Relaxed structures: CuAuTe2

In CuAuTe2, every Cu atom was replaced by Li or Ag. Each began in the structure of CuAuTe2, and the atoms and the lattice relaxed within its symmetry.

CuAuTe2 (P3m1), relaxed in PBEsol (our DFT code):
{"group": "P3m1", "cell": {"a": 4.101, "c": 7.248}, "sites": [["Au", "1b", "1/3", "2/3", 0.4809], ["Cu", "1a", 0, 0, 0.9975], ["Te", "1a", 0, 0, 0.6523], ["Te", "1b", "1/3", "2/3", 0.1167]]}

CuAuTe2 (P3m1), relaxed in LDA (VASP):
{"group": "P3m1", "cell": {"a": 4.065, "c": 7.197}, "sites": [["Au", "1b", "1/3", "2/3", 0.4805], ["Cu", "1a", 0, 0, 0.9974], ["Te", "1a", 0, 0, 0.653], ["Te", "1b", "1/3", "2/3", 0.1164]]}

CuAuTe2 (P3m1), relaxed in revTPSS (VASP):
{"group": "P3m1", "cell": {"a": 4.097, "c": 7.336}, "sites": [["Au", "1b", "1/3", "2/3", 0.4791], ["Cu", "1a", 0, 0, 0.996], ["Te", "1a", 0, 0, 0.6535], ["Te", "1b", "1/3", "2/3", 0.1188]]}

CuAuTe2 (P3m1), relaxed in OFR2 (VASP):
{"group": "P3m1", "cell": {"a": 4.104, "c": 7.251}, "sites": [["Au", "1b", "1/3", "2/3", 0.4805], ["Cu", "1a", 0, 0, 0.9977], ["Te", "1a", 0, 0, 0.6524], ["Te", "1b", "1/3", "2/3", 0.1167]]}

CuAuTe2 (P3m1), relaxed in HSE06 (our DFT code):
{"group": "P3m1", "cell": {"a": 4.111, "c": 7.42}, "sites": [["Au", "1b", "1/3", "2/3", 0.4795], ["Cu", "1a", 0, 0, 0.9941], ["Te", "1a", 0, 0, 0.6515], ["Te", "1b", "1/3", "2/3", 0.1223]]}

CuAuTe2 (P3m1), relaxed in HSEsol+SOC (our DFT code):
{"group": "P3m1", "cell": {"a": 4.057, "c": 7.327}, "sites": [["Au", "1b", "1/3", "2/3", 0.4795], ["Cu", "1a", 0, 0, 0.9932], ["Te", "1a", 0, 0, 0.6517], ["Te", "1b", "1/3", "2/3", 0.123]]}

CuAuTe2 (P3m1), relaxed in optB88-vdW (CP2K):
{"group": "P3m1", "cell": {"a": 4.233, "c": 7.434}, "sites": [["Au", "1b", "1/3", "2/3", 0.4811], ["Cu", "1a", 0, 0, 0.9983], ["Te", "1a", 0, 0, 0.6507], ["Te", "1b", "1/3", "2/3", 0.1172]]}

LiAuTe2 (P3m1), unstable to distortion according to a learned potential, relaxed in PBEsol (our DFT code):
{"group": "P3m1", "cell": {"a": 3.883, "c": 8.403}, "sites": [["Au", "1b", "1/3", "2/3", 0.469], ["Li", "1a", 0, 0, 0.9722], ["Te", "1a", 0, 0, 0.6453], ["Te", "1b", "1/3", "2/3", 0.1608]]}

LiAuTe2 (P3m1), unstable to distortion according to a learned potential, relaxed in LDA (VASP):
{"group": "P3m1", "cell": {"a": 3.851, "c": 8.318}, "sites": [["Au", "1b", "1/3", "2/3", 0.4689], ["Li", "1a", 0, 0, 0.9724], ["Te", "1a", 0, 0, 0.6464], ["Te", "1b", "1/3", "2/3", 0.1596]]}

LiAuTe2 (P3m1), unstable to distortion according to a learned potential, relaxed in OFR2 (VASP):
{"group": "P3m1", "cell": {"a": 3.941, "c": 8.279}, "sites": [["Au", "1b", "1/3", "2/3", 0.4714], ["Li", "1a", 0, 0, 0.9743], ["Te", "1a", 0, 0, 0.6434], ["Te", "1b", "1/3", "2/3", 0.1582]]}

AgAuTe2 (P3m1), relaxed in PBEsol (our DFT code):
{"group": "P3m1", "cell": {"a": 4.233, "c": 7.552}, "sites": [["Ag", "1a", 0, 0, 0.9881], ["Au", "1b", "1/3", "2/3", 0.488], ["Te", "1a", 0, 0, 0.6321], ["Te", "1b", "1/3", "2/3", 0.1391]]}

AgAuTe2 (P3m1), relaxed in LDA (VASP):
{"group": "P3m1", "cell": {"a": 4.197, "c": 7.479}, "sites": [["Ag", "1a", 0, 0, 0.9886], ["Au", "1b", "1/3", "2/3", 0.4878], ["Te", "1a", 0, 0, 0.6331], ["Te", "1b", "1/3", "2/3", 0.1379]]}

AgAuTe2 (P3m1), relaxed in revTPSS (VASP):
{"group": "P3m1", "cell": {"a": 4.213, "c": 7.707}, "sites": [["Ag", "1a", 0, 0, 0.9848], ["Au", "1b", "1/3", "2/3", 0.4855], ["Te", "1a", 0, 0, 0.634], ["Te", "1b", "1/3", "2/3", 0.1431]]}

AgAuTe2 (P3m1), relaxed in OFR2 (VASP):
{"group": "P3m1", "cell": {"a": 4.233, "c": 7.573}, "sites": [["Ag", "1a", 0, 0, 0.9877], ["Au", "1b", "1/3", "2/3", 0.4877], ["Te", "1a", 0, 0, 0.6322], ["Te", "1b", "1/3", "2/3", 0.1399]]}

AgAuTe2 (P3m1), relaxed in HSE06 (our DFT code):
{"group": "P3m1", "cell": {"a": 4.211, "c": 7.822}, "sites": [["Ag", "1a", 0, 0, 0.9827], ["Au", "1b", "1/3", "2/3", 0.4842], ["Te", "1a", 0, 0, 0.6338], ["Te", "1b", "1/3", "2/3", 0.1467]]}

AgAuTe2 (P3m1), relaxed in HSEsol+SOC (our DFT code):
{"group": "P3m1", "cell": {"a": 4.151, "c": 7.725}, "sites": [["Ag", "1a", 0, 0, 0.9818], ["Au", "1b", "1/3", "2/3", 0.4841], ["Te", "1a", 0, 0, 0.634], ["Te", "1b", "1/3", "2/3", 0.1475]]}

AgAuTe2 (P3m1), relaxed in optB88-vdW (CP2K):
{"group": "P3m1", "cell": {"a": 4.35, "c": 7.8}, "sites": [["Ag", "1a", 0, 0, 0.9873], ["Au", "1b", "1/3", "2/3", 0.4874], ["Te", "1a", 0, 0, 0.6314], ["Te", "1b", "1/3", "2/3", 0.1414]]}
